Crystal record: Cs4TeSe3 (Pm)

Cs4TeSe3 was derived from CsTe (Pbam) by replacing 75% of the Te by Se in an ordered pattern.

The geometry is from r2SCAN (VASP, 450 eV cutoff) under symmetry constraints. Values from the hybrid HSE06 (VASP) and PBEsol (Quantum ESPRESSO) follow a separate relaxation.

Computing times, on virtual CPUs of a shared Intel Xeon server
Method | k-points | One run
r2SCAN (VASP) | 4×2×5 | not given
PBEsol (Quantum ESPRESSO) | 4×2×5 | 3.6 min on 2 CPUs
r2SCAN+D3(BJ) (GPAW) | 4×2×5 | not given
HLE17 (VASP) | 4×2×5 | not given
HSE06 (VASP) | 2×1×3 | not given
One run is the wall time to compute the 8-atom cell from scratch, at fixed geometry with those k-points, plus any analysis of its bands, orbitals and charges, which differs between methods. Semilocal runs correct the energies, forces and stresses of HSE06 (VASP) for a coarse k-mesh, and a single run's time leaves them out.

A machine-learned potential finds that this structure, once disturbed, distorts and gains at least 31 meV per atom. Spin-orbit coupling is left out of the properties listed below, though the crystal holds Te. The HSE06 k-mesh is coarse, which can put its gap about 0.1 eV off.

data_Cs4TeSe3
_symmetry_space_group_name_H-M 'Pm'
_symmetry_Int_Tables_number 6
_cell_length_a 6.085
_cell_length_b 4.806
_cell_length_c 11.222
_cell_angle_alpha 90
_cell_angle_beta 90.83
_cell_angle_gamma 90
loop_
_atom_site_label
_atom_site_fract_x
_atom_site_fract_y
_atom_site_fract_z
Se1 0.1198 0.5 0.4134
Se2 0.8823 0.5 0.5844
Se3 0.6254 0.5 0.0923
Te1 0.3598 0.5 0.9083
Cs1 0.1763 0 0.1482
Cs2 0.8296 0 0.8612
Cs3 0.6851 0 0.3628
Cs4 0.3216 0 0.6294

Property | r2SCAN | HSE06 | PBEsol
Band gap (eV) | 1.45 | 2.11 | 1.11
Formation energy (eV/atom) | −1.120 | −1.027 | −0.934
Volume per atom (Å³) | 41.02 | 42.36 | 38.07
Bulk modulus (GPa) | 13 | n/a | 14
Harmonic-mean electron mass (m_e) | 1.202 | n/a | n/a
Harmonic-mean hole mass (m_e) | 0.82 | n/a | n/a

In r2SCAN the gap is indirect; the valence edge is mainly Te p and Se p; the conduction edge is mainly Se p and Te p. HLE17 in the program VASP disagrees on the harmonic-mean electron mass, giving 1.992 m_e.

At 0 K, PBEsol finds no imaginary vibration at the zone centre, though HSE06 finds almost no stiffness against one strain.